Relaxed structures: TaWSi

One point defect at a time was put into TaWSi: Si vacancy; Ta-on-Si antisite; W vacancy. The perfect cell has 24 atoms. Its lattice was held, and the atoms relaxed.

TaWSi (Pnma), relaxed in r2SCAN:
{"group": "Pnma", "cell": {"a": 6.761, "b": 3.394, "c": 8.046}, "sites": [["Si", "4c", 0.2437, 0.25, 0.3571], ["Ta", "4c", 0.0379, 0.75, 0.1616], ["W", "4c", 0.1399, 0.75, 0.5618]]}

TaWSi (Pnma), relaxed in PBEsol:
{"group": "Pnma", "cell": {"a": 6.77, "b": 3.36, "c": 8.03}, "sites": [["Si", "4c", 0.243, 0.75, 0.357], ["Ta", "4c", 0.0373, 0.25, 0.1603], ["W", "4c", 0.1391, 0.25, 0.563]]}

A neutral Si vacancy in TaWSi (Pnma), 24-atom cell, relaxed in r2SCAN:
23
Lattice="0 -6.7887 0 6.7606 0 0 0 3.3944 8.0458" pbc="T T T"
W 4.31 -2.546 0.512
W 4.341 -5.94 0.582
Si 1.73 -5.94 1.165
Si 1.712 -2.546 1.17
Ta 6.472 -4.268 1.321
Ta 6.472 -0.824 1.321
Ta 3.179 -4.279 2.696
Ta 3.179 -0.812 2.696
Si 5.116 -2.546 2.881
W 0.915 -2.546 3.534
W 0.894 0.849 3.531
W 5.797 -4.336 4.462
W 5.797 -0.756 4.462
Si 1.653 -4.253 5.158
Si 1.653 -0.838 5.158
Ta 3.644 -2.546 5.348
Ta 3.695 0.849 5.366
Ta 0.254 -2.546 6.68
Ta 0.253 0.849 6.741
Si 5.033 -0.866 6.898
Si 5.033 2.563 6.898
W 2.438 -0.854 7.548
W 2.438 2.552 7.548

A neutral Si vacancy in TaWSi (Pnma), 24-atom cell, relaxed in PBEsol:
23
Lattice="0 -6.7191 0 6.7701 0 0 0 3.3596 8.0301" pbc="T T T"
W 4.312 -2.52 0.518
W 4.344 -5.879 0.592
Si 1.733 -5.879 1.164
Si 1.718 -2.52 1.173
Ta 6.477 -4.227 1.314
Ta 6.477 -0.812 1.314
Ta 3.193 -4.243 2.702
Ta 3.193 -0.797 2.702
Si 5.125 -2.52 2.874
W 0.908 -2.52 3.521
W 0.894 0.84 3.517
W 5.804 -4.296 4.453
W 5.804 -0.743 4.453
Si 1.656 -4.21 5.15
Si 1.656 -0.829 5.15
Ta 3.653 -2.52 5.324
Ta 3.7 0.84 5.348
Ta 0.251 -2.52 6.67
Ta 0.248 0.84 6.735
Si 5.038 -0.86 6.882
Si 5.038 2.54 6.882
W 2.447 -0.846 7.528
W 2.447 2.526 7.528

A neutral Ta-on-Si antisite in TaWSi (Pnma), 24-atom cell, relaxed in r2SCAN:
24
Lattice="0 -6.7887 0 6.7606 0 0 0 3.3944 8.0458" pbc="T T T"
W 4.315 -5.94 0.418
W 4.337 -2.546 0.506
Si 1.756 -2.546 1.111
Si 1.744 -5.94 1.157
Ta 6.566 -4.203 1.231
Ta 6.566 -0.889 1.231
Ta 3.02 -4.206 2.772
Ta 3.02 -0.885 2.772
Si 5.103 -2.546 2.862
Ta 5.086 0.849 2.855
W 0.94 -2.546 3.489
W 1.003 0.849 3.55
W 5.843 -4.199 4.571
W 5.843 -0.892 4.571
Si 1.648 -4.215 5.181
Si 1.648 -0.876 5.181
Ta 3.625 -2.546 5.33
Ta 3.579 0.849 5.438
Ta 0.23 -2.546 6.712
Ta 0.281 0.849 6.7
Si 5.039 -0.817 6.909
Si 5.039 2.515 6.909
W 2.447 -0.858 7.547
W 2.447 2.555 7.547

A neutral Ta-on-Si antisite in TaWSi (Pnma), 24-atom cell, relaxed in PBEsol:
24
Lattice="0 -6.7191 0 6.7701 0 0 0 3.3596 8.0301" pbc="T T T"
W 4.322 -5.879 0.43
W 4.338 -2.52 0.513
Si 1.766 -2.52 1.11
Si 1.752 -5.879 1.158
Ta 6.581 -4.161 1.216
Ta 6.581 -0.878 1.216
Ta 3.024 -4.166 2.777
Ta 3.024 -0.874 2.777
Si 5.111 -2.52 2.853
Ta 5.092 0.84 2.855
W 0.938 -2.52 3.472
W 0.99 0.84 3.536
W 5.856 -4.155 4.568
W 5.856 -0.884 4.568
Si 1.646 -4.171 5.171
Si 1.646 -0.869 5.171
Ta 3.628 -2.52 5.315
Ta 3.581 0.84 5.412
Ta 0.226 -2.52 6.707
Ta 0.286 0.84 6.7
Si 5.044 -0.807 6.894
Si 5.044 2.487 6.894
W 2.455 -0.853 7.524
W 2.455 2.532 7.524

A neutral W vacancy in TaWSi (Pnma), 24-atom cell, relaxed in r2SCAN:
23
Lattice="0 -6.7887 0 6.7606 0 0 0 3.3944 8.0458" pbc="T T T"
W 4.312 -2.546 0.463
Si 1.781 -5.94 1.103
Si 1.705 -2.546 1.106
Ta 6.521 -4.247 1.326
Ta 6.521 -0.845 1.326
Ta 3.089 -4.23 2.698
Ta 3.089 -0.862 2.698
Si 5.066 0.849 2.736
Si 5.099 -2.546 2.864
W 0.933 -2.546 3.51
W 0.929 0.849 3.503
W 5.811 -4.281 4.534
W 5.811 -0.811 4.534
Si 1.657 -4.281 5.178
Si 1.657 -0.811 5.178
Ta 3.619 -2.546 5.318
Ta 3.747 0.849 5.385
Ta 0.321 -2.546 6.689
Ta 0.194 0.849 6.729
Si 5.001 -1.042 7.038
Si 5.001 2.739 7.038
W 2.474 -0.851 7.542
W 2.474 2.548 7.542

A neutral W vacancy in TaWSi (Pnma), 24-atom cell, relaxed in PBEsol:
23
Lattice="0 -6.7191 0 6.7701 0 0 0 3.3596 8.0301" pbc="T T T"
W 4.315 -2.52 0.464
Si 1.788 -5.879 1.108
Si 1.71 -2.52 1.104
Ta 6.532 -4.203 1.317
Ta 6.532 -0.836 1.317
Ta 3.097 -4.185 2.701
Ta 3.097 -0.855 2.701
Si 5.071 0.84 2.722
Si 5.109 -2.52 2.853
W 0.929 -2.52 3.501
W 0.92 0.84 3.486
W 5.82 -4.236 4.533
W 5.82 -0.804 4.533
Si 1.66 -4.247 5.171
Si 1.66 -0.792 5.171
Ta 3.621 -2.52 5.29
Ta 3.762 0.84 5.374
Ta 0.328 -2.52 6.672
Ta 0.173 0.84 6.727
Si 5.004 -1.051 7.032
Si 5.004 2.731 7.032
W 2.483 -0.846 7.521
W 2.483 2.526 7.521
